Relaxed structures: BaPbHfZrO6

Biaxial strain was applied to BaPbHfZrO6 in the (001) plane. Positive strain is tensile. Indices refer to the conventional cell of the ordered crystal (Pmmm). On the tetragonal axes of the simpler crystal in which Pb and Ba aren't told apart, (001) is of the type {100}. The atoms and the rest of the lattice relaxed, so that the only stress is the imposed one.

BaPbHfZrO6 (Pmmm), -1.5% biaxial strain in the (001) plane, relaxed in PBEsol (Quantum ESPRESSO):
{"group": "Pmmm", "cell": {"a": 4.09, "b": 5.782, "c": 5.937}, "sites": [["Ba", "1c", 0, 0, 0.5], ["Hf", "1h", 0.5, 0.5, 0.5], ["O", "1a", 0, 0, 0], ["O", "1g", 0, 0.5, 0.5], ["O", "4v", 0.5, 0.2506, 0.251], ["Pb", "1e", 0, 0.5, 0], ["Zr", "1b", 0.5, 0, 0]]}

BaPbHfZrO6 (Pmmm), +1.5% biaxial strain in the (001) plane, relaxed in PBEsol (Quantum ESPRESSO):
{"group": "Pmmm", "cell": {"a": 4.215, "b": 5.804, "c": 5.958}, "sites": [["Ba", "1e", 0, 0.5, 0], ["Hf", "1h", 0.5, 0.5, 0.5], ["O", "1a", 0, 0, 0], ["O", "1g", 0, 0.5, 0.5], ["O", "4v", 0.5, 0.2513, 0.2504], ["Pb", "1c", 0, 0, 0.5], ["Zr", "1b", 0.5, 0, 0]]}

BaPbHfZrO6 (Pmmm), +3% biaxial strain in the (001) plane, relaxed in PBEsol (Quantum ESPRESSO):
{"group": "Pmmm", "cell": {"a": 4.277, "b": 5.742, "c": 6.046}, "sites": [["Ba", "1e", 0, 0.5, 0], ["Hf", "1h", 0.5, 0.5, 0.5], ["O", "1a", 0, 0, 0], ["O", "1g", 0, 0.5, 0.5], ["O", "4v", 0.5, 0.2514, 0.2504], ["Pb", "1c", 0, 0, 0.5], ["Zr", "1b", 0.5, 0, 0]]}

BaPbHfZrO6 (Pmmm), +3% biaxial strain in the (001) plane, other dimensions held, relaxed in PBEsol (Quantum ESPRESSO):
{"group": "Pmmm", "cell": {"a": 4.277, "b": 5.87, "c": 6.046}, "sites": [["Ba", "1e", 0, 0.5, 0], ["Hf", "1h", 0.5, 0.5, 0.5], ["O", "1a", 0, 0, 0], ["O", "1g", 0, 0.5, 0.5], ["O", "4v", 0.5, 0.2515, 0.2503], ["Pb", "1c", 0, 0, 0.5], ["Zr", "1b", 0.5, 0, 0]]}
